Computed properties of Ta3S2 (I4/mmm)

Ta3S2 was modelled from Nb3S2 (I4/mmm) by replacing Nb by Ta.

The geometry is from r2SCAN+rVV10 (our DFT code, 500 eV cutoff) under symmetry constraints. Single-point runs followed with RPA@r2SCAN (VASP). Values from rVV10 (our DFT code) follow a separate relaxation.

Computing times, on virtual CPUs of a shared AMD EPYC server
Method | k-points | One run
r2SCAN+rVV10 (our DFT code) | 11×11×11 | 59 s on 1 CPU
rVV10 (our DFT code) | 11×11×11 | 44 s on 1 CPU
r2SCAN (our DFT code) | 11×11×11 | 42 s on 1 CPU
HSE06 (our DFT code) | 9×9×9 | 94 s on 6 CPUs
sX-LDA (VASP) | 10×10×10 | not given
RPA@r2SCAN (VASP) | n/a | not given
One run is the wall time to compute the 5-atom cell from scratch, at fixed geometry with those k-points, plus any analysis of its bands, orbitals and charges, which differs between methods. sX-LDA (VASP) takes its exact exchange from every second k-point along each axis. The RPA's time for a cell covers about twenty starts of its program, on the primitive cell and several k-meshes, which count as one run.

The formation energy's elemental references include the S8 molecule. The RPA's numerical error is about 5 meV per atom in a crystal with a clear gap and 15 in one without, or at times three times that, so it doesn't resolve smaller differences. The density of states is a broadened average over interpolated bands, and can be 20% or more from the value at the Fermi level itself.

The crystal is tetragonal (I4/mmm). Its primitive cell in extended XYZ format, in Å:
5
Lattice="0 3.3102 0 3.3102 0 0 1.6551 1.6551 -7.8929" pbc="T T T"
S 1.655 1.655 -5.244
S 3.31 3.31 -2.649
Ta 0 0 0
Ta 1.655 1.655 -1.616
Ta 3.31 3.31 -6.277

Property | Method and value
Formation energy (eV/atom) | r2SCAN+rVV10 gives −0.790, rVV10 gives −0.657, RPA@r2SCAN gives −0.770
Volume per atom (Å³) | r2SCAN+rVV10 gives 17.30, rVV10 gives 18.13
Bulk modulus (GPa) | rVV10 gives 79
Density of states at E_F (states/eV per atom) | r2SCAN+rVV10 gives 0.42, rVV10 gives 0.46
Shear modulus (GPa) | rVV10 gives 53
Highest phonon at Γ (cm⁻¹) | r2SCAN+rVV10 gives 317, rVV10 gives 294

It has no band gap in r2SCAN+rVV10, and the states at the Fermi level are mainly Ta d. It has none in HSE06 or sX-LDA either. VdW-DF2 in the program VASP disagrees on the volume per atom, giving 19.70 Å³.

At 0 K, r2SCAN+rVV10 finds no imaginary vibration at the zone centre.